Relaxed structures: YAgSe2

Films of YAgSe2 with (100) faces were cut to different thicknesses. Each has the bulk's composition, and bare surfaces. Indices refer to the conventional cell of the ordered crystal (P-421m). The in-plane lattice was held at the bulk's, and all atoms relaxed.

YAgSe2 (P-421m), relaxed in PBEsol (GPAW):
{"group": "P-42_1m", "cell": {"a": 6.613, "c": 4.277}, "sites": [["Ag", "2a", 0, 0, 0], ["Se", "4e", 0.203, 0.703, 0.2902], ["Y", "2c", 0, 0.5, 0.8044]]}

The (100) surface of YAgSe2 (P-421m), 6.6 Å film, relaxed in HSE06 (VASP):
8
Lattice="6.7773 0 0 0 4.2786 0 0 0 18.9969" pbc="T T F"
Se 5.594 1.07 6.269
Ag 3.561 1.07 7.696
Y 6.421 3.209 7.843
Se 1.367 1.07 8.929
Se 4.756 3.209 10.067
Y 3.032 1.07 11.154
Ag 0.172 3.209 11.301
Se 2.205 3.209 12.728

The (100) surface of YAgSe2 (P-421m), 6.6 Å film, relaxed in PBEsol (GPAW):
8
Lattice="6.6133 0 0 0 4.2774 0 0 0 18.9969" pbc="T T F"
Se 5.331 1.069 6.263
Y 6.21 3.208 7.75
Ag 3.719 1.069 8.187
Se 1.273 1.069 9.01
Se 4.58 3.208 9.987
Ag 0.413 3.208 10.81
Y 2.904 1.069 11.247
Se 2.024 3.208 12.734

The (100) surface of YAgSe2 (P-421m), 6.6 Å film, relaxed in r2SCAN (VASP):
8
Lattice="6.7773 0 0 0 4.2831 0 0 0 18.9969" pbc="T T F"
Se 5.562 1.071 6.261
Ag 3.605 1.071 7.792
Y 6.415 3.212 7.826
Se 1.362 1.071 8.943
Se 4.75 3.212 10.054
Y 3.026 1.071 11.171
Ag 0.216 3.212 11.205
Se 2.174 3.212 12.735

The (100) surface of YAgSe2 (P-421m), 9.9 Å film, relaxed in HSE06 (VASP):
12
Lattice="6.7773 0 0 0 4.2786 0 0 0 22.307" pbc="T T F"
Se 5.728 0.959 6.216
Ag 3.729 0.849 7.735
Y 6.595 3.107 7.761
Se 1.479 0.981 8.966
Se 4.765 3.083 9.84
Y 3.389 0.924 11.154
Ag 0 4.146 11.154
Se 2.013 3.083 12.467
Se 5.298 0.981 13.341
Y 0.182 3.107 14.546
Ag 3.048 0.849 14.572
Se 1.049 0.959 16.091

The (100) surface of YAgSe2 (P-421m), 9.9 Å film, relaxed in PBEsol (GPAW):
12
Lattice="6.6133 0 0 0 4.2774 0 0 0 22.307" pbc="T T F"
Se 5.552 0.97 6.245
Y 6.432 3.12 7.771
Ag 3.758 0.832 7.973
Se 1.418 0.996 9.011
Se 4.658 3.051 9.848
Y 3.307 0.885 11.154
Ag 0 4.2 11.154
Se 1.956 3.051 12.459
Se 5.196 0.996 13.296
Ag 2.855 0.832 14.334
Y 0.181 3.12 14.536
Se 1.061 0.97 16.062

The (100) surface of YAgSe2 (P-421m), 9.9 Å film, relaxed in r2SCAN (VASP):
12
Lattice="6.7773 0 0 0 4.2831 0 0 0 22.307" pbc="T T F"
Se 5.702 0.961 6.21
Ag 3.753 0.855 7.785
Y 6.594 3.111 7.752
Se 1.479 0.982 8.966
Se 4.777 3.076 9.845
Y 3.389 0.916 11.154
Ag 0 4.167 11.154
Se 2 3.076 12.462
Se 5.298 0.982 13.341
Ag 3.025 0.855 14.522
Y 0.184 3.111 14.555
Se 1.075 0.961 16.097

The (100) surface of YAgSe2 (P-421m), 13.2 Å film, relaxed in HSE06 (VASP):
16
Lattice="6.7773 0 0 0 4.2786 0 0 0 25.6171" pbc="T T F"
Se 5.64 1.02 6.169
Ag 3.679 0.891 7.744
Y 6.497 3.169 7.714
Se 1.39 1.046 8.925
Se 4.68 3.142 9.797
Y 3.273 0.972 11.112
Ag 6.762 4.209 11.062
Se 1.965 3.128 12.493
Se 5.354 1.15 13.124
Y 6.661 3.306 14.505
Ag 3.374 0.069 14.555
Se 1.291 1.137 15.82
Se 4.779 3.232 16.692
Y 3.108 1.11 17.903
Ag 0.291 3.387 17.873
Se 2.252 3.259 19.448

The (100) surface of YAgSe2 (P-421m), 13.2 Å film, relaxed in PBEsol (GPAW):
16
Lattice="6.6133 0 0 0 4.2774 0 0 0 25.6171" pbc="T T F"
Se 5.453 1.011 6.237
Y 6.327 3.161 7.76
Ag 3.705 0.861 8.016
Se 1.328 1.043 8.996
Se 4.568 3.089 9.85
Ag 6.609 4.207 11.095
Y 3.164 0.9 11.162
Se 1.913 3.069 12.535
Se 5.22 1.208 13.082
Ag 3.302 0.07 14.522
Y 6.47 3.378 14.455
Se 1.261 1.188 15.767
Se 4.635 3.235 16.621
Ag 0.398 3.416 17.601
Y 3.02 1.116 17.857
Se 2.147 3.266 19.38

The (100) surface of YAgSe2 (P-421m), 13.2 Å film, relaxed in r2SCAN (VASP):
16
Lattice="6.7773 0 0 0 4.2831 0 0 0 25.6171" pbc="T T F"
Se 5.611 1.021 6.163
Y 6.493 3.171 7.705
Ag 3.698 0.892 7.788
Se 1.389 1.047 8.923
Se 4.69 3.139 9.801
Y 3.27 0.97 11.114
Ag 6.771 4.213 11.061
Se 1.963 3.127 12.497
Se 5.352 1.156 13.12
Y 6.659 3.313 14.503
Ag 3.382 0.07 14.556
Se 1.302 1.144 15.816
Se 4.778 3.236 16.694
Ag 0.309 3.391 17.829
Y 3.105 1.112 17.912
Se 2.223 3.262 19.454

The (100) surface of YAgSe2 (P-421m), 16.6 Å film, relaxed in HSE06 (VASP):
20
Lattice="6.7773 0 0 0 4.2786 0 0 0 28.9272" pbc="T T F"
Se 5.732 0.98 6.131
Ag 3.766 0.851 7.699
Y 6.589 3.129 7.677
Se 1.48 1.007 8.888
Se 4.767 3.099 9.753
Ag 0.048 4.214 11.032
Y 3.373 0.926 11.071
Se 2.031 3.08 12.434
Se 5.43 1.127 13.091
Ag 3.389 0.017 14.464
Y 0 3.299 14.464
Se 1.348 1.127 15.836
Se 4.746 3.08 16.493
Y 3.405 0.926 17.856
Ag 6.73 4.214 17.895
Se 2.011 3.099 19.174
Se 5.297 1.007 20.039
Ag 3.011 0.851 21.228
Y 0.188 3.129 21.25
Se 1.045 0.98 22.796

The (100) surface of YAgSe2 (P-421m), 16.6 Å film, relaxed in PBEsol (GPAW):
20
Lattice="6.6133 0 0 0 4.2774 0 0 0 28.9272" pbc="T T F"
Se 5.546 0.984 6.239
Y 6.422 3.134 7.763
Ag 3.789 0.829 8.009
Se 1.418 1.016 9.001
Se 4.659 3.056 9.847
Ag 0.048 4.233 11.115
Y 3.27 0.862 11.158
Se 1.972 3.028 12.501
Se 5.289 1.205 13.104
Ag 3.307 0.028 14.464
Y 0 3.409 14.464
Se 1.325 1.205 15.823
Se 4.641 3.028 16.426
Y 3.343 0.862 17.769
Ag 6.565 4.233 17.813
Se 1.954 3.056 19.08
Se 5.195 1.016 19.926
Ag 2.825 0.829 20.918
Y 0.192 3.134 21.164
Se 1.067 0.984 22.688

The (100) surface of YAgSe2 (P-421m), 16.6 Å film, relaxed in r2SCAN (VASP):
20
Lattice="6.7773 0 0 0 4.2831 0 0 0 28.9272" pbc="T T F"
Se 5.707 0.984 6.128
Y 6.589 3.135 7.671
Ag 3.79 0.858 7.751
Se 1.481 1.01 8.89
Se 4.78 3.096 9.761
Ag 0.056 4.224 11.033
Y 3.372 0.923 11.075
Se 2.029 3.077 12.437
Se 5.427 1.128 13.091
Ag 3.389 0.016 14.464
Y 0 3.301 14.464
Se 1.35 1.128 15.836
Se 4.748 3.077 16.49
Y 3.405 0.923 17.852
Ag 6.721 4.224 17.894
Se 1.997 3.096 19.167
Se 5.296 1.01 20.037
Ag 2.987 0.858 21.176
Y 0.189 3.135 21.256
Se 1.071 0.984 22.799
